Relaxed structures: Ba2MgAs2

Films of Ba2MgAs2 with (100) faces were cut to different thicknesses. Each has the bulk's composition, and bare surfaces. Indices refer to the conventional cell of the ordered crystal (Cmc21). The in-plane lattice was held at the bulk's, and all atoms relaxed.

The (100) surface of Ba2MgAs2 (Cmc21), 4.5 Å film, relaxed in HSE06:
20
Lattice="8.191 0 0 0 17.3674 0 0 0 15.2735" pbc="T T F"
Ba 4.409 6.97 4.333
Ba 0.314 10.397 4.333
As 1.585 7.717 5.449
As 5.681 9.65 5.449
As 6.193 5.301 6.212
Mg 7.234 7.655 6.22
Mg 3.139 9.713 6.22
As 2.097 12.066 6.212
Ba 1.044 4.653 6.414
Ba 5.14 12.714 6.414
Ba 5.14 4.031 8.859
Ba 1.044 13.337 8.859
Mg 3.139 1.029 9.054
As 2.097 3.382 9.062
As 6.193 13.985 9.062
Mg 7.234 16.338 9.054
As 5.681 0.967 9.825
As 1.585 16.401 9.825
Ba 0.314 1.714 10.94
Ba 4.409 15.654 10.94

The (100) surface of Ba2MgAs2 (Cmc21), 4.5 Å film, relaxed in PBEsol:
20
Lattice="8.0905 0 0 0 17.1523 0 0 0 15.2735" pbc="T T F"
Ba 4.363 6.91 4.392
Ba 0.318 10.242 4.392
As 1.577 7.601 5.538
As 5.622 9.552 5.538
As 6.099 5.205 6.235
As 2.054 11.948 6.235
Mg 7.145 7.551 6.323
Mg 3.1 9.601 6.323
Ba 1.031 4.55 6.378
Ba 5.076 12.602 6.378
Ba 5.076 4.026 8.895
Ba 1.031 13.126 8.895
Mg 3.1 1.025 8.951
As 2.054 3.371 9.039
As 6.099 13.781 9.039
Mg 7.145 16.127 8.951
As 5.622 0.975 9.735
As 1.577 16.177 9.735
Ba 0.318 1.666 10.882
Ba 4.363 15.487 10.882

The (100) surface of Ba2MgAs2 (Cmc21), 4.5 Å film, relaxed in r2SCAN:
20
Lattice="8.194 0 0 0 17.392 0 0 0 15.2735" pbc="T T F"
Ba 4.407 6.977 4.333
Ba 0.31 10.415 4.333
As 1.584 7.735 5.475
As 5.681 9.657 5.475
As 6.194 5.317 6.223
Mg 7.239 7.666 6.233
Mg 3.142 9.726 6.233
As 2.097 12.075 6.223
Ba 1.049 4.645 6.396
Ba 5.146 12.747 6.396
Ba 5.146 4.051 8.877
Ba 1.049 13.341 8.877
Mg 3.142 1.03 9.041
Mg 7.239 16.362 9.041
As 2.097 3.379 9.05
As 6.194 14.013 9.05
As 5.681 0.961 9.799
As 1.584 16.431 9.799
Ba 0.31 1.719 10.94
Ba 4.407 15.673 10.94

The (100) surface of Ba2MgAs2 (Cmc21), 6.8 Å film, relaxed in HSE06:
30
Lattice="8.191 0 0 0 17.3674 0 0 0 17.547" pbc="T T F"
Mg 2.963 1.016 6.412
As 6.597 6.176 6.389
As 2.502 11.191 6.389
Mg 7.059 16.352 6.412
As 5.539 1.068 6.536
Ba 4.187 8.193 6.542
Ba 0.092 9.175 6.542
As 1.444 16.299 6.536
Ba 1.199 4.86 6.619
Ba 5.294 12.508 6.619
Ba 8.111 0.845 8.774
As 2.25 2.84 8.774
Ba 5.322 3.523 8.774
Mg 7.026 6.96 8.774
As 1.813 7.467 8.774
As 5.909 9.901 8.774
Mg 2.931 10.408 8.774
Ba 1.227 13.845 8.774
As 6.346 14.528 8.774
Ba 4.015 16.523 8.774
Ba 1.199 4.86 10.928
Ba 5.294 12.508 10.928
As 5.539 1.068 11.011
Ba 4.187 8.193 11.005
Ba 0.092 9.175 11.005
As 1.444 16.299 11.011
Mg 2.963 1.016 11.135
Mg 7.059 16.352 11.135
As 6.597 6.176 11.158
As 2.502 11.191 11.158

The (100) surface of Ba2MgAs2 (Cmc21), 6.8 Å film, relaxed in PBEsol:
30
Lattice="8.0905 0 0 0 17.1523 0 0 0 17.547" pbc="T T F"
As 6.474 6.065 6.418
As 2.429 11.087 6.418
Mg 2.936 1.094 6.513
Ba 4.096 8.093 6.51
Ba 0.051 9.059 6.51
Mg 6.981 16.058 6.513
As 5.523 1.06 6.618
Ba 1.193 4.848 6.646
Ba 5.238 12.304 6.646
As 1.477 16.092 6.618
Ba 8.025 0.879 8.774
As 2.264 2.84 8.774
Ba 5.316 3.556 8.774
Mg 6.88 6.939 8.774
As 1.763 7.416 8.774
As 5.809 9.736 8.774
Mg 2.834 10.213 8.774
Ba 1.271 13.596 8.774
As 6.31 14.312 8.774
Ba 3.979 16.273 8.774
As 5.523 1.06 10.929
Ba 1.193 4.848 10.902
Ba 5.238 12.304 10.902
As 1.477 16.092 10.929
Mg 2.936 1.094 11.034
Ba 4.096 8.093 11.037
Ba 0.051 9.059 11.037
Mg 6.981 16.058 11.034
As 6.474 6.065 11.129
As 2.429 11.087 11.129

The (100) surface of Ba2MgAs2 (Cmc21), 6.8 Å film, relaxed in r2SCAN:
30
Lattice="8.194 0 0 0 17.392 0 0 0 17.547" pbc="T T F"
Mg 2.969 1.028 6.416
As 6.589 6.167 6.407
As 2.492 11.225 6.407
Mg 7.066 16.364 6.416
As 5.54 1.05 6.541
Ba 4.181 8.195 6.53
Ba 0.084 9.197 6.53
As 1.443 16.342 6.541
Ba 1.207 4.862 6.606
Ba 5.304 12.53 6.606
Ba 8.106 0.866 8.774
As 2.262 2.846 8.774
Ba 5.34 3.53 8.774
Mg 7.033 6.977 8.774
As 1.804 7.492 8.774
As 5.901 9.9 8.774
Mg 2.936 10.415 8.774
Ba 1.243 13.862 8.774
As 6.359 14.546 8.774
Ba 4.009 16.526 8.774
Ba 1.207 4.862 10.941
Ba 5.304 12.53 10.941
As 5.54 1.05 11.006
Ba 4.181 8.195 11.017
Ba 0.084 9.197 11.017
As 1.443 16.342 11.006
Mg 2.969 1.028 11.131
As 6.589 6.167 11.14
As 2.492 11.225 11.14
Mg 7.066 16.364 11.131

The (100) surface of Ba2MgAs2 (Cmc21), 9.1 Å film, relaxed in HSE06:
40
Lattice="8.191 0 0 0 17.3674 0 0 0 19.8206" pbc="T T F"
Ba 4.052 8.171 6.298
Ba 8.147 9.196 6.298
As 6.43 6.067 6.381
As 2.334 11.3 6.381
Mg 3.087 1.129 6.748
Ba 1.126 4.927 6.725
Ba 5.221 12.441 6.725
Mg 7.183 16.238 6.748
As 5.693 0.98 6.833
As 1.598 16.387 6.833
Ba 5.414 3.68 8.493
As 1.643 7.613 8.462
As 5.739 9.754 8.462
Ba 1.318 13.687 8.493
Mg 7.023 7.059 8.688
Mg 2.928 10.309 8.688
As 2.36 2.905 8.809
As 6.455 14.463 8.809
Ba 0.009 0.861 9.049
Ba 4.104 16.506 9.049
Ba 4.104 7.823 10.772
Ba 0.009 9.545 10.772
As 6.455 5.779 11.011
As 2.36 11.588 11.011
Mg 2.928 1.625 11.132
Mg 7.023 15.742 11.132
Ba 1.318 5.004 11.328
Ba 5.414 12.364 11.328
As 5.739 1.071 11.359
As 1.643 16.297 11.359
As 1.598 7.704 12.987
As 5.693 9.664 12.987
Ba 5.221 3.757 13.095
Mg 7.183 7.555 13.073
Mg 3.087 9.813 13.073
Ba 1.126 13.611 13.095
As 2.334 2.617 13.44
As 6.43 14.751 13.44
Ba 8.147 0.512 13.522
Ba 4.052 16.855 13.522

The (100) surface of Ba2MgAs2 (Cmc21), 9.1 Å film, relaxed in PBEsol:
40
Lattice="8.0905 0 0 0 17.1523 0 0 0 19.8206" pbc="T T F"
Ba 3.98 8.072 6.346
Ba 8.025 9.08 6.346
As 6.339 5.989 6.426
As 2.294 11.163 6.426
Ba 1.133 4.894 6.729
Ba 5.178 12.258 6.729
Mg 3.043 1.159 6.763
Mg 7.089 15.993 6.763
As 5.643 0.983 6.87
As 1.598 16.169 6.87
Ba 5.366 3.639 8.533
As 1.619 7.521 8.505
As 5.665 9.631 8.505
Ba 1.32 13.514 8.533
Mg 6.933 6.974 8.731
Mg 2.887 10.178 8.731
As 2.325 2.908 8.799
As 6.37 14.244 8.799
Ba 0.004 0.87 9.032
Ba 4.049 16.282 9.032
Ba 4.049 7.706 10.788
Ba 0.004 9.447 10.788
As 6.37 5.668 11.021
As 2.325 11.484 11.021
Mg 2.887 1.602 11.09
Mg 6.933 15.55 11.09
As 5.665 1.055 11.315
Ba 1.32 4.938 11.287
Ba 5.366 12.215 11.287
As 1.619 16.097 11.315
As 1.598 7.593 12.951
As 5.643 9.559 12.951
Ba 5.178 3.682 13.091
Mg 7.089 7.417 13.057
Mg 3.043 9.735 13.057
Ba 1.133 13.47 13.091
As 2.294 2.587 13.395
As 6.339 14.565 13.395
Ba 8.025 0.504 13.475
Ba 3.98 16.648 13.475

The (100) surface of Ba2MgAs2 (Cmc21), 9.1 Å film, relaxed in r2SCAN:
40
Lattice="8.194 0 0 0 17.392 0 0 0 19.8206" pbc="T T F"
Ba 4.048 8.172 6.295
Ba 8.145 9.22 6.295
As 6.426 6.063 6.4
As 2.329 11.329 6.4
Mg 3.087 1.137 6.745
Ba 1.141 4.931 6.702
Ba 5.238 12.461 6.702
Mg 7.184 16.255 6.745
As 5.685 0.961 6.83
As 1.588 16.431 6.83
Ba 5.431 3.668 8.504
As 1.633 7.628 8.463
As 5.73 9.764 8.463
Ba 1.334 13.724 8.504
Mg 7.034 7.061 8.695
Mg 2.937 10.331 8.695
As 2.366 2.91 8.805
As 6.463 14.482 8.805
Ba -0.001 0.879 9.047
Ba 4.096 16.513 9.047
Ba 4.096 7.817 10.773
Ba -0.001 9.575 10.773
As 6.463 5.786 11.016
As 2.366 11.606 11.016
Mg 2.937 1.635 11.125
Mg 7.034 15.757 11.125
Ba 1.334 5.028 11.317
Ba 5.431 12.364 11.317
As 5.73 1.068 11.357
As 1.633 16.324 11.357
As 1.588 7.735 12.99
As 5.685 9.657 12.99
Ba 5.238 3.765 13.119
Mg 7.184 7.559 13.076
Mg 3.087 9.833 13.076
Ba 1.141 13.627 13.119
As 2.329 2.633 13.421
As 6.426 14.759 13.421
Ba 8.145 0.524 13.525
Ba 4.048 16.868 13.525
